Relaxed structures: YAuO

In YAuO, one Y atom in 8 was replaced by Zr, La or Ta. All runs used one cell of 24 atoms, in which the atoms and the lattice relaxed.

YAuO (P4/nmm), relaxed in r2SCAN (our DFT code):
{"group": "P4/nmm", "origin": 2, "cell": {"a": 3.848, "c": 7.198}, "sites": [["Au", "2c", 0.25, 0.25, 0.5757], ["O", "2a", 0.25, 0.75, 0], ["Y", "2c", 0.25, 0.25, 0.1543]]}

YAuO (P4/nmm), relaxed in PBEsol (our DFT code):
{"group": "P4/nmm", "origin": 2, "cell": {"a": 3.809, "c": 7.154}, "sites": [["Au", "2c", 0.25, 0.25, 0.5719], ["O", "2a", 0.25, 0.75, 0], ["Y", "2c", 0.25, 0.25, 0.1553]]}

YAuO (P4/nmm), relaxed in N12 (VASP):
{"group": "P4/nmm", "origin": 2, "cell": {"a": 3.814, "c": 7.149}, "sites": [["Au", "2c", 0.25, 0.25, 0.578], ["O", "2a", 0.25, 0.75, 0], ["Y", "2c", 0.25, 0.25, 0.1536]]}

YAuO (P4/nmm), relaxed in r2SCAN+SOC (our DFT code):
{"group": "P4/nmm", "origin": 2, "cell": {"a": 3.842, "c": 7.217}, "sites": [["Au", "2c", 0.25, 0.25, 0.5713], ["O", "2a", 0.25, 0.75, 0], ["Y", "2c", 0.25, 0.25, 0.1542]]}

YAuO (P4/nmm), relaxed in HSE06 (our DFT code):
{"group": "P4/nmm", "origin": 2, "cell": {"a": 3.831, "c": 7.325}, "sites": [["Au", "2c", 0.25, 0.25, 0.5742], ["O", "2a", 0.25, 0.75, 0], ["Y", "2c", 0.25, 0.25, 0.1512]]}

Zr substituting for Y in YAuO (P4/nmm), 1 in 8, relaxed in r2SCAN (our DFT code):
{"group": "I4mm", "cell": {"a": 7.622, "c": 14.372}, "sites": [["Au", "2a", 0, 0, 0.282], ["Au", "2a", 0, 0, 0.79], ["Au", "4b", 0, 0.5, 0.2945], ["Au", "8c", 0.2478, 0.2478, 0.2071], ["O", "8d", 0, 0.2416, 0.005], ["O", "8d", 0, 0.2536, 0.4994], ["Y", "2a", 0, 0, 0.5774], ["Y", "4b", 0, 0.5, 0.0818], ["Y", "8c", 0.2493, 0.2493, 0.4206], ["Zr", "2a", 0, 0, 0.0695]]}

Zr substituting for Y in YAuO (P4/nmm), 1 in 8, relaxed in PBEsol (our DFT code):
{"group": "I4mm", "cell": {"a": 7.55, "c": 14.256}, "sites": [["Au", "2a", 0, 0, 0.2795], ["Au", "2a", 0, 0, 0.788], ["Au", "4b", 0, 0.5, 0.2925], ["Au", "8c", 0.2486, 0.2486, 0.209], ["O", "8d", 0, 0.2419, 0.0054], ["O", "8d", 0, 0.2536, 0.499], ["Y", "2a", 0, 0, 0.5774], ["Y", "4b", 0, 0.5, 0.0823], ["Y", "8c", 0.2498, 0.2498, 0.4202], ["Zr", "2a", 0, 0, 0.0711]]}

Zr substituting for Y in YAuO (P4/nmm), 1 in 8, relaxed in N12 (VASP):
{"group": "I4mm", "cell": {"a": 7.563, "c": 14.253}, "sites": [["Au", "2a", 0, 0, 0.2835], ["Au", "2a", 0, 0, 0.7902], ["Au", "4b", 0, 0.5, 0.2943], ["Au", "8c", 0.2479, 0.2479, 0.2068], ["O", "8d", 0, 0.2417, 0.0051], ["O", "8d", 0, 0.2536, 0.4992], ["Y", "2a", 0, 0, 0.5766], ["Y", "4b", 0, 0.5, 0.0813], ["Y", "8c", 0.2495, 0.2495, 0.4211], ["Zr", "2a", 0, 0, 0.0699]]}

Zr substituting for Y in YAuO (P4/nmm), 1 in 8, relaxed in r2SCAN+SOC (our DFT code):
{"group": "I4mm", "cell": {"a": 7.611, "c": 14.386}, "sites": [["Au", "2a", 0, 0, 0.2784], ["Au", "2a", 0, 0, 0.7882], ["Au", "4b", 0, 0.5, 0.2927], ["Au", "8c", 0.2485, 0.2485, 0.2092], ["O", "8d", 0, 0.2415, 0.0053], ["O", "8d", 0, 0.2536, 0.4991], ["Y", "2a", 0, 0, 0.5772], ["Y", "4b", 0, 0.5, 0.0818], ["Y", "8c", 0.2496, 0.2496, 0.4207], ["Zr", "2a", 0, 0, 0.0701]]}

Zr substituting for Y in YAuO (P4/nmm), 1 in 8, relaxed in HSE06 (our DFT code):
{"group": "I4mm", "cell": {"a": 7.605, "c": 14.471}, "sites": [["Au", "2a", 0, 0, 0.2797], ["Au", "2a", 0, 0, 0.789], ["Au", "4b", 0, 0.5, 0.2924], ["Au", "8c", 0.2489, 0.2489, 0.2089], ["O", "8d", 0, 0.2408, 0.0055], ["O", "8d", 0, 0.2535, 0.4989], ["Y", "2a", 0, 0, 0.5761], ["Y", "4b", 0, 0.5, 0.0805], ["Y", "8c", 0.2498, 0.2498, 0.4217], ["Zr", "2a", 0, 0, 0.0696]]}

La substituting for Y in YAuO (P4/nmm), 1 in 8, relaxed in r2SCAN (our DFT code):
{"group": "I4mm", "cell": {"a": 7.756, "c": 14.463}, "sites": [["Au", "2a", 0, 0, 0.2995], ["Au", "2a", 0, 0, 0.7914], ["Au", "4b", 0, 0.5, 0.2826], ["Au", "8c", 0.2448, 0.2448, 0.7132], ["La", "2a", 0, 0, 0.0869], ["O", "8d", 0, 0.2489, 0.4999], ["O", "8d", 0, 0.255, 0.9966], ["Y", "2a", 0, 0, 0.5769], ["Y", "4b", 0, 0.5, 0.0749], ["Y", "8c", 0.249, 0.249, 0.423]]}

La substituting for Y in YAuO (P4/nmm), 1 in 8, relaxed in PBEsol (our DFT code):
{"group": "I4mm", "cell": {"a": 7.668, "c": 14.391}, "sites": [["Au", "2a", 0, 0, 0.2966], ["Au", "2a", 0, 0, 0.7887], ["Au", "4b", 0, 0.5, 0.281], ["Au", "8c", 0.2462, 0.2462, 0.7153], ["La", "2a", 0, 0, 0.0867], ["O", "8d", 0, 0.2488, 0.5001], ["O", "8d", 0, 0.2545, 0.9965], ["Y", "2a", 0, 0, 0.5778], ["Y", "4b", 0, 0.5, 0.0754], ["Y", "8c", 0.2489, 0.2489, 0.4225]]}

La substituting for Y in YAuO (P4/nmm), 1 in 8, relaxed in N12 (VASP):
{"group": "I4mm", "cell": {"a": 7.682, "c": 14.381}, "sites": [["Au", "2a", 0, 0, 0.2985], ["Au", "2a", 0, 0, 0.7919], ["Au", "4b", 0, 0.5, 0.2852], ["Au", "8c", 0.2456, 0.2456, 0.7122], ["La", "2a", 0, 0, 0.0855], ["O", "8d", 0, 0.2489, 0.4999], ["O", "8d", 0, 0.2549, 0.9966], ["Y", "2a", 0, 0, 0.5766], ["Y", "4b", 0, 0.5, 0.0748], ["Y", "8c", 0.249, 0.249, 0.4232]]}

La substituting for Y in YAuO (P4/nmm), 1 in 8, relaxed in r2SCAN+SOC (our DFT code):
{"group": "I4mm", "cell": {"a": 7.74, "c": 14.51}, "sites": [["Au", "2a", 0, 0, 0.2977], ["Au", "2a", 0, 0, 0.7887], ["Au", "4b", 0, 0.5, 0.2799], ["Au", "8c", 0.2453, 0.2453, 0.7156], ["La", "2a", 0, 0, 0.0868], ["O", "8d", 0, 0.2488, 0.5], ["O", "8d", 0, 0.2549, 0.9965], ["Y", "2a", 0, 0, 0.577], ["Y", "4b", 0, 0.5, 0.0747], ["Y", "8c", 0.2489, 0.2489, 0.423]]}

La substituting for Y in YAuO (P4/nmm), 1 in 8, relaxed in HSE06 (our DFT code):
{"group": "I4mm", "cell": {"a": 7.722, "c": 14.702}, "sites": [["Au", "2a", 0, 0, 0.2971], ["Au", "2a", 0, 0, 0.7896], ["Au", "4b", 0, 0.5, 0.2833], ["Au", "8c", 0.2452, 0.2452, 0.7137], ["La", "2a", 0, 0, 0.0856], ["O", "8d", 0, 0.2489, 0.4996], ["O", "8d", 0, 0.2546, 0.997], ["Y", "2a", 0, 0, 0.5748], ["Y", "4b", 0, 0.5, 0.0736], ["Y", "8c", 0.2494, 0.2494, 0.4245]]}

Ta substituting for Y in YAuO (P4/nmm), 1 in 8, relaxed in r2SCAN (our DFT code):
{"group": "I4mm", "cell": {"a": 7.606, "c": 14.316}, "sites": [["Au", "2a", 0, 0, 0.2601], ["Au", "2a", 0, 0, 0.7939], ["Au", "4b", 0, 0.5, 0.2987], ["Au", "8c", 0.2469, 0.2469, 0.7072], ["O", "8d", 0, 0.239, 0.0089], ["O", "8d", 0, 0.2557, 0.4998], ["Ta", "2a", 0, 0, 0.0591], ["Y", "2a", 0, 0, 0.5786], ["Y", "4b", 0, 0.5, 0.0857], ["Y", "8c", 0.2476, 0.2476, 0.419]]}

Ta substituting for Y in YAuO (P4/nmm), 1 in 8, relaxed in PBEsol (our DFT code):
{"group": "I4mm", "cell": {"a": 7.54, "c": 14.144}, "sites": [["Au", "2a", 0, 0, 0.2632], ["Au", "2a", 0, 0, 0.7904], ["Au", "4b", 0, 0.5, 0.2964], ["Au", "8c", 0.2481, 0.2481, 0.7084], ["O", "8d", 0, 0.2393, 0.0091], ["O", "8d", 0, 0.2558, 0.4994], ["Ta", "2a", 0, 0, 0.0619], ["Y", "2a", 0, 0, 0.578], ["Y", "4b", 0, 0.5, 0.0862], ["Y", "8c", 0.2483, 0.2483, 0.4184]]}

Ta substituting for Y in YAuO (P4/nmm), 1 in 8, relaxed in N12 (VASP):
{"group": "I4mm", "cell": {"a": 7.543, "c": 14.168}, "sites": [["Au", "2a", 0, 0, 0.271], ["Au", "2a", 0, 0, 0.792], ["Au", "4b", 0, 0.5, 0.2977], ["Au", "8c", 0.2499, 0.2499, 0.7062], ["O", "8d", 0, 0.239, 0.0085], ["O", "8d", 0, 0.2557, 0.4997], ["Ta", "2a", 0, 0, 0.0603], ["Y", "2a", 0, 0, 0.5774], ["Y", "4b", 0, 0.5, 0.0849], ["Y", "8c", 0.2476, 0.2476, 0.4191]]}

Ta substituting for Y in YAuO (P4/nmm), 1 in 8, relaxed in r2SCAN+SOC (our DFT code):
{"group": "I4mm", "cell": {"a": 7.595, "c": 14.344}, "sites": [["Au", "2a", 0, 0, 0.2539], ["Au", "2a", 0, 0, 0.7923], ["Au", "4b", 0, 0.5, 0.2975], ["Au", "8c", 0.2458, 0.2458, 0.7095], ["O", "8d", 0, 0.2391, 0.0091], ["O", "8d", 0, 0.2557, 0.4997], ["Ta", "2a", 0, 0, 0.059], ["Y", "2a", 0, 0, 0.5785], ["Y", "4b", 0, 0.5, 0.0859], ["Y", "8c", 0.248, 0.248, 0.4192]]}

Ta substituting for Y in YAuO (P4/nmm), 1 in 8, relaxed in HSE06 (our DFT code):
{"group": "I4mm", "cell": {"a": 7.592, "c": 14.423}, "sites": [["Au", "2a", 0, 0, 0.254], ["Au", "2a", 0, 0, 0.7934], ["Au", "4b", 0, 0.5, 0.2965], ["Au", "8c", 0.2456, 0.2456, 0.7098], ["O", "8d", 0, 0.2392, 0.0092], ["O", "8d", 0, 0.2554, 0.4994], ["Ta", "2a", 0, 0, 0.058], ["Y", "2a", 0, 0, 0.5772], ["Y", "4b", 0, 0.5, 0.0847], ["Y", "8c", 0.2483, 0.2483, 0.4203]]}
